Relaxed structures: SnSi5C6

A uniaxial stress strained SnSi5C6 along [1-100]. Positive strain is tensile. Indices refer to the conventional cell of the ordered crystal (P3m1). The atoms and the rest of the lattice relaxed, so that the only stress is the imposed one.

SnSi5C6 (P3m1), -1% uniaxial strain along [1-100], relaxed in PBEsol (VASP):
{"group": "Cm", "cell": {"a": 5.418, "b": 3.167, "c": 15.592, "beta": 90.0}, "sites": [["C", "2a", 0.003, 0, 0.6224], ["C", "2a", 0.1677, 0.5, 0.461], ["C", "2a", 0.1677, 0.5, 0.783], ["C", "2a", 0.3325, 0, 0.3003], ["C", "2a", 0.3325, 0, 0.9406], ["C", "2a", 0.4971, 0.5, 0.1411], ["Si", "2a", 0.002, 0, 0.501], ["Si", "2a", 0.1668, 0.5, 0.34], ["Si", "2a", 0.1687, 0.5, 0.662], ["Si", "2a", 0.3315, 0, 0.1792], ["Si", "2a", 0.3334, 0, 0.8225], ["Sn", "2a", 0.4971, 0.5, 0.0006]]}

SnSi5C6 (P3m1), -2% uniaxial strain along [1-100], relaxed in PBEsol (VASP):
{"group": "Cm", "cell": {"a": 5.363, "b": 3.176, "c": 15.605, "beta": 90.0}, "sites": [["C", "2a", 0.0064, 0, 0.6223], ["C", "2a", 0.1689, 0.5, 0.7829], ["C", "2a", 0.1689, 0.5, 0.4609], ["C", "2a", 0.3314, 0, 0.9404], ["C", "2a", 0.3316, 0, 0.3003], ["C", "2a", 0.494, 0.5, 0.141], ["Si", "2a", 0.0043, 0, 0.5011], ["Si", "2a", 0.167, 0.5, 0.3401], ["Si", "2a", 0.1708, 0.5, 0.662], ["Si", "2a", 0.3295, 0, 0.1793], ["Si", "2a", 0.3334, 0, 0.8225], ["Sn", "2a", 0.4938, 0.5, 0.0008]]}

SnSi5C6 (P3m1), -3% uniaxial strain along [1-100], relaxed in PBEsol (VASP):
{"group": "Cm", "cell": {"a": 5.308, "b": 3.185, "c": 15.617, "beta": 90.0}, "sites": [["C", "2a", 0.01, 0, 0.3778], ["C", "2a", 0.1701, 0.5, 0.2172], ["C", "2a", 0.1703, 0.5, 0.5391], ["C", "2a", 0.33, 0, 0.0598], ["C", "2a", 0.3306, 0, 0.6997], ["C", "2a", 0.4907, 0.5, 0.859], ["Si", "2a", 0.0069, 0, 0.4989], ["Si", "2a", 0.1673, 0.5, 0.6598], ["Si", "2a", 0.1732, 0.5, 0.3379], ["Si", "2a", 0.3276, 0, 0.8206], ["Si", "2a", 0.3333, 0, 0.1774], ["Sn", "2a", 0.49, 0.5, 0.999]]}

SnSi5C6 (P3m1), -3% uniaxial strain along [1-100], other dimensions held, relaxed in PBEsol (VASP):
{"group": "Cm", "cell": {"a": 5.308, "b": 3.16, "c": 15.574, "beta": 90.0}, "sites": [["C", "2a", 0.008, 0, 0.6222], ["C", "2a", 0.1695, 0.5, 0.7827], ["C", "2a", 0.1695, 0.5, 0.4609], ["C", "2a", 0.3308, 0, 0.9402], ["C", "2a", 0.3311, 0, 0.3003], ["C", "2a", 0.4924, 0.5, 0.141], ["Si", "2a", 0.0055, 0, 0.5011], ["Si", "2a", 0.1671, 0.5, 0.3402], ["Si", "2a", 0.1719, 0.5, 0.6621], ["Si", "2a", 0.3286, 0, 0.1795], ["Si", "2a", 0.3334, 0, 0.8225], ["Sn", "2a", 0.4922, 0.5, 0.0012]]}
